Relaxed structures: MgIn2HfO6

One point defect at a time was put into MgIn2HfO6: Mg vacancy; In-on-Hf antisite; H interstitial. The perfect cell has 40 atoms. Its lattice was held, and the atoms relaxed.

A neutral Mg vacancy in MgIn2HfO6 (R3), 40-atom cell, spin-polarized, relaxed in r2SCAN:
{"group": "R3", "cell": {"a": 10.78, "c": 14.408}, "sites": [["Hf", "3a", 0, 0, 0.5034], ["Hf", "9b", 0.1677, 0.8317, 0.8359], ["In", "3a", 0, 0, 0.2918], ["In", "3a", 0, 0, 0.7989], ["In", "9b", 0.1678, 0.8291, 0.12], ["In", "9b", 0.1678, 0.8303, 0.6208], ["Mg", "9b", 0.1668, 0.8322, 0.3345], ["O", "9b", 0.0038, 0.6497, 0.3963], ["O", "9b", 0.0043, 0.8433, 0.888], ["O", "9b", 0.0095, 0.355, 0.8994], ["O", "9b", 0.0128, 0.1531, 0.4008], ["O", "9b", 0.013, 0.8282, 0.2295], ["O", "9b", 0.0157, 0.1897, 0.7326], ["O", "9b", 0.1528, 0.4639, 0.7308], ["O", "9b", 0.176, 0.6877, 0.2326]]}

A neutral Mg vacancy in MgIn2HfO6 (R3), 40-atom cell, spin-polarized, relaxed in PBEsol:
{"group": "R3", "cell": {"a": 10.779, "c": 14.388}, "sites": [["Hf", "3a", 0, 0, 0.5038], ["Hf", "9b", 0.168, 0.3369, 0.8355], ["In", "3a", 0, 0, 0.2915], ["In", "3a", 0, 0, 0.7978], ["In", "9b", 0.1678, 0.8295, 0.1191], ["In", "9b", 0.1684, 0.8305, 0.6206], ["Mg", "9b", 0.1671, 0.8321, 0.3345], ["O", "9b", 0.0041, 0.6495, 0.3964], ["O", "9b", 0.0046, 0.8435, 0.8877], ["O", "9b", 0.0097, 0.3556, 0.8999], ["O", "9b", 0.0129, 0.8276, 0.23], ["O", "9b", 0.0133, 0.153, 0.4012], ["O", "9b", 0.0157, 0.1894, 0.733], ["O", "9b", 0.154, 0.4647, 0.7309], ["O", "9b", 0.1758, 0.6877, 0.2326]]}

A neutral In-on-Hf antisite in MgIn2HfO6 (R3), 40-atom cell, spin-polarized, relaxed in r2SCAN:
{"group": "R3", "cell": {"a": 10.78, "c": 14.408}, "sites": [["Hf", "9b", 0.1668, 0.8331, 0.8336], ["In", "3a", 0, 0, 0.2919], ["In", "3a", 0, 0, 0.5028], ["In", "3a", 0, 0, 0.7857], ["In", "9b", 0.1667, 0.3337, 0.6214], ["In", "9b", 0.1671, 0.8318, 0.1198], ["Mg", "3a", 0, 0, 0.0005], ["Mg", "9b", 0.1667, 0.8312, 0.3331], ["O", "9b", 0.0077, 0.6509, 0.3989], ["O", "9b", 0.0089, 0.1559, 0.3964], ["O", "9b", 0.0094, 0.3536, 0.8976], ["O", "9b", 0.0103, 0.8247, 0.2312], ["O", "9b", 0.0104, 0.8551, 0.8979], ["O", "9b", 0.0147, 0.1893, 0.732], ["O", "9b", 0.1689, 0.6893, 0.2315], ["O", "9b", 0.1739, 0.4854, 0.7322]]}

A neutral In-on-Hf antisite in MgIn2HfO6 (R3), 40-atom cell, spin-polarized, relaxed in PBEsol:
{"group": "R3", "cell": {"a": 10.779, "c": 14.388}, "sites": [["Hf", "9b", 0.1668, 0.8329, 0.8337], ["In", "3a", 0, 0, 0.2921], ["In", "3a", 0, 0, 0.5032], ["In", "3a", 0, 0, 0.7851], ["In", "9b", 0.1665, 0.3338, 0.621], ["In", "9b", 0.1673, 0.8316, 0.1193], ["Mg", "3a", 0, 0, 0.0003], ["Mg", "9b", 0.1665, 0.8312, 0.3331], ["O", "9b", 0.0075, 0.6501, 0.3989], ["O", "9b", 0.0095, 0.156, 0.3967], ["O", "9b", 0.0097, 0.3539, 0.8976], ["O", "9b", 0.01, 0.8242, 0.2316], ["O", "9b", 0.0103, 0.8553, 0.8976], ["O", "9b", 0.0149, 0.1897, 0.7321], ["O", "9b", 0.1688, 0.6897, 0.2317], ["O", "9b", 0.1739, 0.4854, 0.7323]]}

A neutral H interstitial in MgIn2HfO6 (R3), 40-atom cell, relaxed in r2SCAN:
41
Lattice="5.3901 -3.112 4.8026 0 6.2239 4.8026 -5.3901 -3.112 4.8026" pbc="T T T"
O -0.928 -1.691 3.249
O -1.109 1.684 3.236
O 1.975 0.181 3.299
In -0.003 0.059 4.089
Mg -0.021 -3.049 4.757
O 3.558 -3.363 5.67
O -1.809 -3.258 5.714
O -4.691 -1.376 5.693
O 0.694 -1.364 5.683
O -1.617 0.166 5.674
O 3.787 0.185 5.695
O 0.87 1.405 5.703
O 1.111 4.854 5.705
O -1.989 3.07 5.819
In 2.696 -1.489 6.339
In -2.711 -1.475 6.443
H -2.275 2.419 6.488
In 0.093 3.201 6.491
Hf -0.012 0.059 7.14
Hf -2.662 -4.56 7.167
Hf 2.645 -4.53 7.184
O -3.742 3.245 8.038
O -0.888 -4.829 8.102
O 1.898 -2.935 8.063
O -1.092 -1.377 8.085
O -3.608 -0.142 8.099
O 1.796 -0.142 8.073
O -0.736 1.725 8.08
O 4.65 1.685 8.118
O 1.603 3.343 8.11
In 2.638 1.657 8.823
In -0.057 -3.042 8.924
In -2.7 1.6 8.947
Mg 2.645 -1.581 9.382
Mg -0.001 -6.176 9.54
Mg -2.714 -1.48 9.547
O 0.894 -1.734 10.499
O -1.995 0.187 10.53
O 1.122 1.674 10.47
In -0.004 0.034 11.233
Hf -0.004 -3.067 11.965

A neutral H interstitial in MgIn2HfO6 (R3), 40-atom cell, relaxed in PBEsol:
41
Lattice="5.3895 -3.1116 4.7958 0 6.2232 4.7958 -5.3895 -3.1116 4.7958" pbc="T T T"
O -0.93 -1.691 3.245
O -1.114 1.685 3.231
O 1.973 0.184 3.297
In -0.008 0.061 4.078
Mg -0.024 -3.046 4.744
O 3.557 -3.373 5.658
O -1.809 -3.257 5.708
O -4.696 -1.373 5.687
O 0.688 -1.361 5.678
O -1.617 0.176 5.672
O 3.785 0.183 5.689
O 0.87 1.403 5.698
O 1.114 4.866 5.699
O -1.984 3.059 5.832
In 2.694 -1.497 6.323
In -2.714 -1.47 6.425
H -2.193 2.371 6.516
In 0.102 3.209 6.466
Hf -0.012 0.06 7.132
Hf -2.659 -4.552 7.158
Hf 2.643 -4.539 7.171
O -3.751 3.249 8.032
O -0.89 -4.83 8.091
O 1.899 -2.939 8.05
O -1.095 -1.371 8.077
O -3.614 -0.144 8.091
O 1.793 -0.14 8.065
O -0.744 1.727 8.063
O 4.648 1.684 8.107
O 1.598 3.352 8.099
In 2.635 1.664 8.796
In -0.057 -3.041 8.906
In -2.706 1.6 8.931
Mg 2.64 -1.572 9.372
Mg -0.002 -6.172 9.52
Mg -2.715 -1.481 9.532
O 1.125 1.673 10.449
O 0.889 -1.739 10.485
O -2.003 0.189 10.52
In -0.005 0.034 11.205
Hf -0.008 -3.067 11.947
